Relaxed structures: MgZr6Sn

In MgZr6Sn, a fraction x of the Zr atoms was replaced by Sc. Every composition used one cell of 8 atoms with 6 of these sites, and the atoms and the lattice relaxed.

MgZr6Sn (P-6m2), relaxed in SCAN+rVV10 (VASP):
{"group": "P-6m2", "cell": {"a": 6.294, "c": 5.155}, "sites": [["Mg", "1a", 0, 0, 0], ["Sn", "1d", "1/3", "2/3", 0.5], ["Zr", "3j", 0.0064, 0.5032, 0], ["Zr", "3k", 0.3328, 0.1664, 0.5]]}

MgZr6Sn (P-6m2), relaxed in HISS (our DFT code):
{"group": "P-6m2", "cell": {"a": 6.357, "c": 5.123}, "sites": [["Mg", "1a", 0, 0, 0], ["Sn", "1d", "1/3", "2/3", 0.5], ["Zr", "3j", 0.0086, 0.5043, 0], ["Zr", "3k", 0.3304, 0.1652, 0.5]]}

MgZr6Sn (P-6m2), relaxed in HSE06 (our DFT code):
{"group": "P-6m2", "cell": {"a": 6.337, "c": 5.136}, "sites": [["Mg", "1a", 0, 0, 0], ["Sn", "1d", "1/3", "2/3", 0.5], ["Zr", "3j", 0.0078, 0.5039, 0], ["Zr", "3k", 0.3317, 0.1659, 0.5]]}

MgZr6Sn (P-6m2), relaxed in LDA (CP2K):
{"group": "P-6m2", "cell": {"a": 6.181, "c": 5.093}, "sites": [["Mg", "1a", 0, 0, 0], ["Sn", "1d", "1/3", "2/3", 0.5], ["Zr", "3j", 0.0055, 0.5027, 0], ["Zr", "3k", 0.3338, 0.1669, 0.5]]}

MgZr5ScSn (Amm2), relaxed in PBEsol (our DFT code):
{"group": "Amm2", "cell": {"a": 5.112, "b": 6.234, "c": 10.871}, "sites": [["Mg", "2a", 0, 0, 0.0014], ["Sc", "2a", 0, 0, 0.5048], ["Sn", "2b", 0.5, 0, 0.6636], ["Zr", "2b", 0.5, 0, 0.1679], ["Zr", "4d", 0, 0.2458, 0.7501], ["Zr", "4e", 0.5, 0.2459, 0.9144]]}

MgZr5ScSn (Amm2), relaxed in HISS (our DFT code):
{"group": "Amm2", "cell": {"a": 5.146, "b": 6.355, "c": 11.036}, "sites": [["Mg", "2a", 0, 0, 0.001], ["Sc", "2a", 0, 0, 0.5056], ["Sn", "2b", 0.5, 0, 0.6648], ["Zr", "2b", 0.5, 0, 0.1675], ["Zr", "4d", 0, 0.2457, 0.748], ["Zr", "4e", 0.5, 0.2446, 0.9158]]}

MgZr5ScSn (Amm2), relaxed in HSE06 (our DFT code):
{"group": "Amm2", "cell": {"a": 5.149, "b": 6.339, "c": 11.01}, "sites": [["Mg", "2a", 0, 0, 0.0011], ["Sc", "2a", 0, 0, 0.5052], ["Sn", "2b", 0.5, 0, 0.6643], ["Zr", "2b", 0.5, 0, 0.1684], ["Zr", "4d", 0, 0.2457, 0.7486], ["Zr", "4e", 0.5, 0.2447, 0.9153]]}

MgZr5ScSn (Amm2), relaxed in LDA (CP2K):
{"group": "Amm2", "cell": {"a": 5.082, "b": 6.163, "c": 10.769}, "sites": [["Mg", "2a", 0, 0, 0.0006], ["Sc", "2a", 0, 0, 0.5055], ["Sn", "2b", 0.5, 0, 0.6634], ["Zr", "2b", 0.5, 0, 0.1677], ["Zr", "4d", 0, 0.2464, 0.7503], ["Zr", "4e", 0.5, 0.2466, 0.9144]]}

MgZr3Sc3Sn (Pm), relaxed in PBEsol (our DFT code):
{"group": "Pm", "cell": {"a": 6.251, "b": 5.12, "c": 6.3, "beta": 119.61}, "sites": [["Mg", "1a", 0.001, 0, 0.0034], ["Sc", "1a", 0.5075, 0, 0.0105], ["Sc", "1b", 0.162, 0.5, 0.8272], ["Sc", "1b", 0.1676, 0.5, 0.3317], ["Sn", "1b", 0.6651, 0.5, 0.3283], ["Zr", "1a", 0.5042, 0, 0.5068], ["Zr", "1a", 0.9902, 0, 0.4978], ["Zr", "1b", 0.669, 0.5, 0.8277]]}

MgZr3Sc3Sn (Pm), relaxed in SCAN+rVV10 (VASP):
{"group": "Pm", "cell": {"a": 6.307, "b": 5.167, "c": 6.346, "beta": 119.58}, "sites": [["Mg", "1a", 0.0016, 0, 0.0029], ["Sc", "1a", 0.5108, 0, 0.0103], ["Sc", "1b", 0.1618, 0.5, 0.8287], ["Sc", "1b", 0.1644, 0.5, 0.33], ["Sn", "1b", 0.6645, 0.5, 0.3288], ["Zr", "1a", 0.5044, 0, 0.5068], ["Zr", "1a", 0.9902, 0, 0.4977], ["Zr", "1b", 0.6691, 0.5, 0.8281]]}

MgZr3Sc3Sn (Pm), relaxed in HISS (our DFT code):
{"group": "Pm", "cell": {"a": 6.36, "b": 5.194, "c": 6.386, "beta": 119.39}, "sites": [["Mg", "1a", 0.9992, 0, 0.0024], ["Sc", "1a", 0.5106, 0, 0.0129], ["Sc", "1b", 0.1594, 0.5, 0.8275], ["Sc", "1b", 0.1656, 0.5, 0.3267], ["Sn", "1b", 0.6661, 0.5, 0.3303], ["Zr", "1a", 0.5089, 0, 0.5103], ["Zr", "1a", 0.9908, 0, 0.4961], ["Zr", "1b", 0.6661, 0.5, 0.827]]}

MgZr3Sc3Sn (Pm), relaxed in HSE06 (our DFT code):
{"group": "Pm", "cell": {"a": 6.341, "b": 5.184, "c": 6.384, "beta": 119.39}, "sites": [["Mg", "1a", 0, 0, 0.0029], ["Sc", "1a", 0.51, 0, 0.0125], ["Sc", "1b", 0.1599, 0.5, 0.8265], ["Sc", "1b", 0.1662, 0.5, 0.3284], ["Sn", "1b", 0.6653, 0.5, 0.3295], ["Zr", "1a", 0.5081, 0, 0.5104], ["Zr", "1a", 0.9904, 0, 0.4957], ["Zr", "1b", 0.6667, 0.5, 0.8275]]}

MgZr3Sc3Sn (Pm), relaxed in LDA (CP2K):
{"group": "Pm", "cell": {"a": 6.17, "b": 5.078, "c": 6.235, "beta": 119.59}, "sites": [["Mg", "1a", 0.0024, 0, 0.004], ["Sc", "1a", 0.5082, 0, 0.0117], ["Sc", "1b", 0.162, 0.5, 0.8267], ["Sc", "1b", 0.1671, 0.5, 0.331], ["Sn", "1b", 0.6645, 0.5, 0.3273], ["Zr", "1a", 0.5038, 0, 0.5072], ["Zr", "1a", 0.9908, 0, 0.4985], ["Zr", "1b", 0.6679, 0.5, 0.8271]]}

MgZrSc5Sn (Amm2), relaxed in PBEsol (our DFT code):
{"group": "Amm2", "cell": {"a": 5.125, "b": 6.347, "c": 10.969}, "sites": [["Mg", "2a", 0, 0, 0.9986], ["Sc", "2b", 0.5, 0, 0.165], ["Sc", "4d", 0, 0.245, 0.7465], ["Sc", "4e", 0.5, 0.2448, 0.4206], ["Sn", "2b", 0.5, 0, 0.6688], ["Zr", "2a", 0, 0, 0.5003]]}

MgZrSc5Sn (Amm2), relaxed in HISS (our DFT code):
{"group": "Amm2", "cell": {"a": 5.222, "b": 6.464, "c": 11.127}, "sites": [["Mg", "2a", 0, 0, 0.999], ["Sc", "2b", 0.5, 0, 0.1659], ["Sc", "4d", 0, 0.2452, 0.7453], ["Sc", "4e", 0.5, 0.2432, 0.422], ["Sn", "2b", 0.5, 0, 0.6674], ["Zr", "2a", 0, 0, 0.4999]]}

MgZrSc5Sn (Amm2), relaxed in HSE06 (our DFT code):
{"group": "Amm2", "cell": {"a": 5.204, "b": 6.456, "c": 11.128}, "sites": [["Mg", "2a", 0, 0, 0.0013], ["Sc", "2b", 0.5, 0, 0.8343], ["Sc", "4d", 0, 0.2457, 0.2547], ["Sc", "4e", 0.5, 0.2424, 0.5782], ["Sn", "2b", 0.5, 0, 0.3317], ["Zr", "2a", 0, 0, 0.5004]]}

MgZrSc5Sn (Amm2), relaxed in LDA (CP2K):
{"group": "Amm2", "cell": {"a": 5.075, "b": 6.278, "c": 10.826}, "sites": [["Mg", "2a", 0, 0, 0.9989], ["Sc", "2b", 0.5, 0, 0.1651], ["Sc", "4d", 0, 0.2446, 0.7464], ["Sc", "4e", 0.5, 0.2447, 0.4204], ["Sn", "2b", 0.5, 0, 0.6692], ["Zr", "2a", 0, 0, 0.4999]]}

MgSc6Sn (P-6m2), relaxed in PBEsol (our DFT code):
{"group": "P-6m2", "cell": {"a": 6.372, "c": 5.125}, "sites": [["Mg", "1a", 0, 0, 0], ["Sc", "3j", 0.0056, 0.5028, 0], ["Sc", "3k", 0.3309, 0.1654, 0.5], ["Sn", "1d", "1/3", "2/3", 0.5]]}

MgSc6Sn (P-6m2), relaxed in SCAN+rVV10 (VASP):
{"group": "P-6m2", "cell": {"a": 6.433, "c": 5.172}, "sites": [["Mg", "1a", 0, 0, 0], ["Sc", "3j", 0.0058, 0.5029, 0], ["Sc", "3k", 0.3291, 0.1646, 0.5], ["Sn", "1d", "1/3", "2/3", 0.5]]}

MgSc6Sn (P-6m2), relaxed in HISS (our DFT code):
{"group": "P-6m2", "cell": {"a": 6.492, "c": 5.21}, "sites": [["Mg", "1a", 0, 0, 0], ["Sc", "3j", 0.0039, 0.502, 0], ["Sc", "3k", 0.3309, 0.1655, 0.5], ["Sn", "1d", "1/3", "2/3", 0.5]]}

MgSc6Sn (P-6m2), relaxed in HSE06 (our DFT code):
{"group": "P-6m2", "cell": {"a": 6.483, "c": 5.2}, "sites": [["Mg", "1a", 0, 0, 0], ["Sc", "3j", 0.004, 0.502, 0], ["Sc", "3k", 0.3314, 0.1657, 0.5], ["Sn", "1d", "1/3", "2/3", 0.5]]}

MgSc6Sn (P-6m2), relaxed in LDA (CP2K):
{"group": "P-6m2", "cell": {"a": 6.294, "c": 5.074}, "sites": [["Mg", "1a", 0, 0, 0], ["Sc", "3j", 0.0057, 0.5029, 0], ["Sc", "3k", 0.3314, 0.1657, 0.5], ["Sn", "1d", "1/3", "2/3", 0.5]]}
